Relaxed structures: Al4PAs3

Films of Al4PAs3 with (010) faces were cut to different thicknesses. Each has the bulk's composition, and bare surfaces. Indices refer to the conventional cell of the ordered crystal (Cm). On the hexagonal axes of the simpler crystal in which P and As aren't told apart, (010) is of the type {11-20}. The in-plane lattice was held at the bulk's, and all atoms relaxed.

The (010) surface of Al4PAs3 (Cm), 4.0 Å film, relaxed in r2SCAN (VASP):
16
Lattice="13.0509 0 0 -0.0011 6.872 0 0 0 14.986" pbc="T T F"
As 12.11 5.758 6.217
As 2.36 1.107 6.29
As 8.812 1.106 6.26
P 5.577 5.78 6.513
Al 0.112 0.845 7.107
Al 9.904 6.034 7.134
Al 6.633 0.819 7.235
Al 3.403 6.04 7.237
Al 9.929 2.604 7.749
Al 0.107 4.255 7.751
Al 3.379 2.598 7.852
Al 6.637 4.281 7.879
P 12.103 2.344 8.473
As 2.286 4.542 8.726
As 8.885 4.543 8.696
As 5.585 2.322 8.769

The (010) surface of Al4PAs3 (Cm), 4.0 Å film, relaxed in PBEsol (GPAW):
16
Lattice="13.0584 0.0002 0 -0.001 6.8804 0 0 0 14.986" pbc="T T F"
As 8.817 1.103 6.229
As 12.114 5.768 6.187
As 2.359 1.104 6.256
P 5.579 5.791 6.479
Al 0.113 0.845 7.125
Al 6.64 0.82 7.25
Al 9.911 6.043 7.154
Al 3.406 6.05 7.252
Al 9.935 2.61 7.734
Al 0.11 4.26 7.736
Al 3.382 2.602 7.832
Al 6.641 4.285 7.861
P 12.109 2.35 8.507
As 8.888 4.544 8.73
As 5.585 2.328 8.799
As 2.287 4.543 8.757

The (010) surface of Al4PAs3 (Cm), 6.0 Å film, relaxed in r2SCAN (VASP):
24
Lattice="13.0509 0 0 -0.0011 6.872 0 0 0 16.9719" pbc="T T F"
As 2.394 1.3 6.282
As 8.952 1.282 6.279
As 12.207 5.556 6.292
P 5.653 5.657 6.407
Al 0.126 0.796 6.901
Al 6.678 0.79 6.879
Al 3.438 6.097 6.876
Al 9.934 6.053 6.864
Al 3.113 2.2 8.486
Al 9.697 2.183 8.486
As 5.614 2.32 8.486
P 12.149 2.26 8.486
As 2.358 4.576 8.486
As 8.86 4.554 8.486
Al 12.885 4.594 8.486
Al 6.342 4.713 8.486
Al 0.126 0.796 10.071
Al 6.678 0.79 10.093
Al 3.438 6.097 10.096
Al 9.934 6.053 10.108
P 5.653 5.657 10.565
As 2.394 1.3 10.69
As 8.952 1.282 10.693
As 12.207 5.556 10.68

The (010) surface of Al4PAs3 (Cm), 6.0 Å film, relaxed in PBEsol (GPAW):
24
Lattice="13.0584 0.0002 0 -0.001 6.8804 0 0 0 16.9719" pbc="T T F"
As 2.397 1.319 6.259
As 8.966 1.298 6.257
As 12.219 5.547 6.269
P 5.661 5.654 6.382
Al 0.132 0.78 6.921
Al 6.694 0.777 6.9
Al 3.447 6.124 6.897
Al 9.947 6.073 6.886
Al 3.096 2.181 8.486
Al 9.694 2.163 8.486
As 5.607 2.329 8.486
P 12.148 2.268 8.486
As 8.853 4.549 8.486
As 2.351 4.577 8.486
Al 12.875 4.615 8.486
Al 6.327 4.74 8.486
Al 0.132 0.78 10.051
Al 6.694 0.777 10.072
Al 3.447 6.124 10.075
Al 9.947 6.073 10.086
P 5.661 5.654 10.59
As 2.397 1.319 10.713
As 8.966 1.298 10.715
As 12.219 5.547 10.703

The (010) surface of Al4PAs3 (Cm), 7.9 Å film, relaxed in r2SCAN (VASP):
32
Lattice="13.0509 0 0 -0.0011 6.872 0 0 0 18.9579" pbc="T T F"
As 8.957 1.257 6.247
As 2.408 1.258 6.267
As 12.216 5.608 6.274
P 5.666 5.675 6.453
Al 0.169 0.788 7.005
Al 6.728 0.769 6.987
Al 3.472 6.115 6.995
Al 9.97 6.084 6.957
Al 3.167 2.242 8.374
Al 9.737 2.242 8.359
Al 12.936 4.564 8.369
Al 6.389 4.654 8.438
As 5.638 2.296 8.518
P 12.159 2.286 8.482
As 2.378 4.571 8.514
As 8.882 4.568 8.504
As 8.904 1.135 10.444
As 12.163 5.732 10.44
As 2.357 1.132 10.454
Al 12.915 1.219 10.52
P 5.633 5.722 10.476
Al 6.411 1.128 10.589
Al 3.211 5.678 10.599
Al 9.692 5.678 10.584
Al 3.445 2.648 12.001
Al 9.998 2.679 11.963
Al 0.202 4.205 11.971
Al 6.694 4.224 11.952
P 12.192 2.239 12.505
As 5.691 2.172 12.684
As 2.431 4.692 12.711
As 8.933 4.694 12.691

The (010) surface of Al4PAs3 (Cm), 7.9 Å film, relaxed in PBEsol (GPAW):
32
Lattice="13.0584 0.0002 0 -0.001 6.8804 0 0 0 18.9579" pbc="T T F"
As 2.41 1.268 6.238
As 8.973 1.265 6.219
As 12.228 5.607 6.248
P 5.675 5.676 6.434
Al 0.185 0.765 7.043
Al 6.756 0.751 7.026
Al 3.488 6.149 7.036
Al 9.993 6.113 6.998
Al 3.155 2.233 8.365
Al 9.733 2.232 8.352
Al 12.928 4.578 8.364
Al 6.378 4.673 8.442
As 5.632 2.305 8.524
P 12.156 2.295 8.482
As 2.369 4.571 8.522
As 8.877 4.565 8.513
As 2.348 1.125 10.445
As 8.899 1.131 10.436
As 12.161 5.745 10.434
Al 12.908 1.233 10.516
P 5.627 5.735 10.476
Al 6.399 1.138 10.594
Al 3.203 5.672 10.606
Al 9.684 5.673 10.592
Al 10.017 2.709 11.922
Al 0.226 4.192 11.932
Al 6.714 4.205 11.914
Al 3.465 2.673 11.96
P 12.205 2.236 12.524
As 5.7 2.166 12.71
As 2.443 4.705 12.739
As 8.939 4.708 12.72

The (010) surface of Al4PAs3 (Cm), 9.9 Å film, relaxed in r2SCAN (VASP):
40
Lattice="13.0509 0 0 -0.0011 6.872 0 0 0 20.9439" pbc="T T F"
As 2.415 1.275 6.28
As 8.986 1.267 6.268
As 12.237 5.595 6.298
P 5.686 5.678 6.457
Al 9.988 6.082 6.942
Al 0.185 0.779 7.013
Al 6.747 0.774 6.965
Al 3.489 6.126 6.962
Al 3.179 2.243 8.398
Al 9.754 2.235 8.399
Al 12.952 4.56 8.406
As 5.646 2.319 8.47
P 12.171 2.285 8.492
As 2.388 4.566 8.458
As 8.888 4.551 8.461
Al 6.404 4.668 8.458
Al 6.442 1.117 10.472
As 2.377 1.16 10.472
As 8.927 1.151 10.472
Al 12.944 1.179 10.472
Al 3.237 5.713 10.472
P 5.646 5.728 10.472
Al 9.722 5.697 10.472
As 12.186 5.689 10.472
Al 3.179 2.243 12.546
Al 9.754 2.235 12.545
As 5.646 2.319 12.474
P 12.171 2.285 12.451
As 2.388 4.566 12.486
As 8.888 4.551 12.483
Al 12.952 4.56 12.538
Al 6.404 4.668 12.486
Al 0.185 0.779 13.93
Al 6.747 0.774 13.979
Al 3.489 6.126 13.982
Al 9.988 6.082 14.002
P 5.686 5.678 14.487
As 12.237 5.595 14.646
As 2.415 1.275 14.664
As 8.986 1.267 14.676

The (010) surface of Al4PAs3 (Cm), 9.9 Å film, relaxed in PBEsol (GPAW):
40
Lattice="13.0584 0.0002 0 -0.001 6.8804 0 0 0 20.9439" pbc="T T F"
As 9.005 1.279 6.245
As 2.419 1.29 6.256
As 12.254 5.591 6.277
P 5.699 5.676 6.436
Al 6.777 0.755 6.999
Al 10.013 6.11 6.978
Al 3.507 6.161 6.996
Al 0.203 0.756 7.053
Al 3.169 2.236 8.394
Al 9.754 2.226 8.396
Al 12.948 4.573 8.403
As 5.642 2.328 8.466
P 12.172 2.293 8.492
As 8.883 4.547 8.457
As 2.383 4.568 8.454
Al 6.395 4.684 8.459
Al 6.433 1.124 10.472
As 8.923 1.148 10.472
As 2.366 1.157 10.472
Al 12.935 1.187 10.472
Al 3.228 5.715 10.472
P 5.639 5.742 10.472
Al 9.713 5.695 10.472
As 12.184 5.7 10.472
Al 3.169 2.236 12.55
Al 9.754 2.226 12.548
As 5.642 2.328 12.478
P 12.172 2.293 12.452
As 8.883 4.547 12.487
As 2.383 4.568 12.49
Al 12.948 4.573 12.541
Al 6.395 4.684 12.485
Al 0.203 0.756 13.891
Al 6.777 0.755 13.945
Al 3.507 6.161 13.948
Al 10.013 6.11 13.966
P 5.699 5.676 14.508
As 2.419 1.29 14.687
As 9.005 1.279 14.699
As 12.254 5.591 14.667
